Computed properties of Zr2SnSiO8 (P-1)

Zr2SnSiO8 was built from Ge3SiO8 (C2/m; itself made from GeO2 by substitution) by replacing 33.3% of the Ge by Sn in an ordered pattern, then replacing Ge by Zr.

The geometry is from PBEsol (our DFT code, 420 eV cutoff) under symmetry constraints. Single-point runs followed with the hybrid HSE06@PBE (GPAW). Values from the machine-learned potential MACE-MPA-0 follow a separate relaxation.

Computing times, on virtual CPUs of a shared Intel Xeon (Granite Rapids) server
Method | k-points | One run
PBEsol (our DFT code) | 5×5×6 | 1.8 min on 1 CPU
r2SCAN (our DFT code) | 5×5×6 | 54 s on 1 CPU
HSE06@PBE (GPAW) | 3×3×3 | not given
MACE-MPA-0 | n/a | under 1 s on 1 CPU
One run is the wall time to compute the 12-atom cell from scratch, at fixed geometry with those k-points, plus any analysis of its bands, orbitals and charges, which differs between methods.

The crystal is triclinic (P-1). Its primitive cell in fractional coordinates:
a, b, c = 5.518, 5.563, 4.713 Å; α, β, γ = 90.32°, 90.74°, 68.65°
O 0.3787 0.8063 0.6774
O 0.6492 0.6495 0.231
O 0.1869 0.6276 0.3158
O 0.3508 0.3505 0.769
O 0.8131 0.3724 0.6842
O 0.1345 0.1411 0.1641
O 0.6213 0.1937 0.3226
O 0.8655 0.8589 0.8359
Si 0.5 0.5 0.5
Sn 0 0.5 0
Zr 0 0 0.5
Zr 0.5 0 0

At 0 K, PBEsol finds it unstable, with imaginary vibration at the zone centre (down to 73i cm⁻¹).

Property | PBEsol | HSE06@PBE | MACE-MPA-0
Band gap (eV) | 2.72 | 4.75 | n/a
Formation energy (eV/atom) | −2.748 | n/a | −2.785
Volume per atom (Å³) | 11.23 | n/a | 11.67
Bulk modulus (GPa) | 214 | n/a | 197
Harmonic-mean hole mass (m_e) | 2.18 | n/a | n/a
Shear modulus (GPa) | 104 | n/a | 99

In PBEsol the gap is direct; the valence edge is mainly O p; the conduction edge is mainly Zr d.